Relaxed structures: Sc5Ag4In

One point defect at a time was put into Sc5Ag4In: Sc vacancy (site 3 of 3); Ag vacancy (site 2 of 2). The perfect cell has 40 atoms. Its lattice was held, and the atoms relaxed.

Sc5Ag4In (P4/mmm), relaxed in r2SCAN:
{"group": "P4/mmm", "cell": {"a": 3.431, "c": 17.368}, "sites": [["Ag", "2h", 0.5, 0.5, 0.0967], ["Ag", "2h", 0.5, 0.5, 0.2943], ["In", "1d", 0.5, 0.5, 0.5], ["Sc", "1a", 0, 0, 0], ["Sc", "2g", 0, 0, 0.1954], ["Sc", "2g", 0, 0, 0.3903]]}

A neutral Sc vacancy (site 3 of 3) in Sc5Ag4In (P4/mmm), 40-atom cell, relaxed in r2SCAN (doubtful: the result may have an error that comes from the set-up or the analysis):
{"group": "I4mm", "cell": {"a": 6.861, "c": 34.736}, "sites": [["Ag", "8c", 0.2384, 0.2384, 0.8518], ["Ag", "8c", 0.2408, 0.2408, 0.6485], ["Ag", "8c", 0.2437, 0.2437, 0.0496], ["Ag", "8c", 0.2461, 0.2461, 0.4515], ["In", "8c", 0.23, 0.23, 0.2472], ["Sc", "2a", 0, 0, 0.0007], ["Sc", "2a", 0, 0, 0.1036], ["Sc", "2a", 0, 0, 0.3082], ["Sc", "2a", 0, 0, 0.402], ["Sc", "2a", 0, 0, 0.5018], ["Sc", "2a", 0, 0, 0.5996], ["Sc", "2a", 0, 0, 0.7007], ["Sc", "2a", 0, 0, 0.8009], ["Sc", "2a", 0, 0, 0.9032], ["Sc", "4b", 0, 0.5, 0], ["Sc", "4b", 0, 0.5, 0.0981], ["Sc", "4b", 0, 0.5, 0.1943], ["Sc", "4b", 0, 0.5, 0.3017], ["Sc", "4b", 0, 0.5, 0.401]]}

A neutral Sc vacancy (site 3 of 3) in Sc5Ag4In (P4/mmm), 40-atom cell, relaxed in PBEsol (doubtful: the result may have an error that comes from the set-up or the analysis):
{"group": "I4mm", "cell": {"a": 6.792, "c": 34.401}, "sites": [["Ag", "8c", 0.2376, 0.2376, 0.8515], ["Ag", "8c", 0.2462, 0.2462, 0.1495], ["Ag", "8c", 0.2475, 0.2475, 0.4514], ["Ag", "8c", 0.248, 0.248, 0.5496], ["In", "8c", 0.2304, 0.2304, 0.2468], ["Sc", "2a", 0, 0, 0.0016], ["Sc", "2a", 0, 0, 0.1008], ["Sc", "2a", 0, 0, 0.3078], ["Sc", "2a", 0, 0, 0.4017], ["Sc", "2a", 0, 0, 0.5009], ["Sc", "2a", 0, 0, 0.6021], ["Sc", "2a", 0, 0, 0.6993], ["Sc", "2a", 0, 0, 0.8001], ["Sc", "2a", 0, 0, 0.9032], ["Sc", "4b", 0, 0.5, 0.0002], ["Sc", "4b", 0, 0.5, 0.0986], ["Sc", "4b", 0, 0.5, 0.1946], ["Sc", "4b", 0, 0.5, 0.3016], ["Sc", "4b", 0, 0.5, 0.401]]}

A neutral Ag vacancy (site 2 of 2) in Sc5Ag4In (P4/mmm), 40-atom cell, relaxed in r2SCAN:
{"group": "I4mm", "cell": {"a": 6.861, "c": 34.736}, "sites": [["Ag", "2a", 0, 0, 0.1008], ["Ag", "2a", 0, 0, 0.2045], ["Ag", "2a", 0, 0, 0.2974], ["Ag", "2a", 0, 0, 0.605], ["Ag", "2a", 0, 0, 0.6998], ["Ag", "2a", 0, 0, 0.8026], ["Ag", "2a", 0, 0, 0.8965], ["Ag", "4b", 0, 0.5, 0.1027], ["Ag", "4b", 0, 0.5, 0.2019], ["Ag", "4b", 0, 0.5, 0.2988], ["Ag", "4b", 0, 0.5, 0.3972], ["In", "2a", 0, 0, 0.4985], ["In", "2a", 0, 0, 0.9989], ["In", "4b", 0, 0.5, 0.499], ["Sc", "8c", 0.2433, 0.2433, 0.3492], ["Sc", "8c", 0.2441, 0.2441, 0.4434], ["Sc", "8c", 0.2477, 0.2477, 0.1524], ["Sc", "8c", 0.2478, 0.2478, 0.7507], ["Sc", "8c", 0.2486, 0.2486, 0.5544]]}

A neutral Ag vacancy (site 2 of 2) in Sc5Ag4In (P4/mmm), 40-atom cell, relaxed in PBEsol:
{"group": "I4mm", "cell": {"a": 6.792, "c": 34.401}, "sites": [["Ag", "2a", 0, 0, 0.1007], ["Ag", "2a", 0, 0, 0.2047], ["Ag", "2a", 0, 0, 0.2969], ["Ag", "2a", 0, 0, 0.6051], ["Ag", "2a", 0, 0, 0.6994], ["Ag", "2a", 0, 0, 0.803], ["Ag", "2a", 0, 0, 0.8964], ["Ag", "4b", 0, 0.5, 0.1027], ["Ag", "4b", 0, 0.5, 0.2019], ["Ag", "4b", 0, 0.5, 0.299], ["Ag", "4b", 0, 0.5, 0.3972], ["In", "2a", 0, 0, 0.4987], ["In", "2a", 0, 0, 0.9988], ["In", "4b", 0, 0.5, 0.499], ["Sc", "8c", 0.2432, 0.2432, 0.3491], ["Sc", "8c", 0.2439, 0.2439, 0.4435], ["Sc", "8c", 0.2472, 0.2472, 0.7507], ["Sc", "8c", 0.2473, 0.2473, 0.1524], ["Sc", "8c", 0.2486, 0.2486, 0.5543]]}
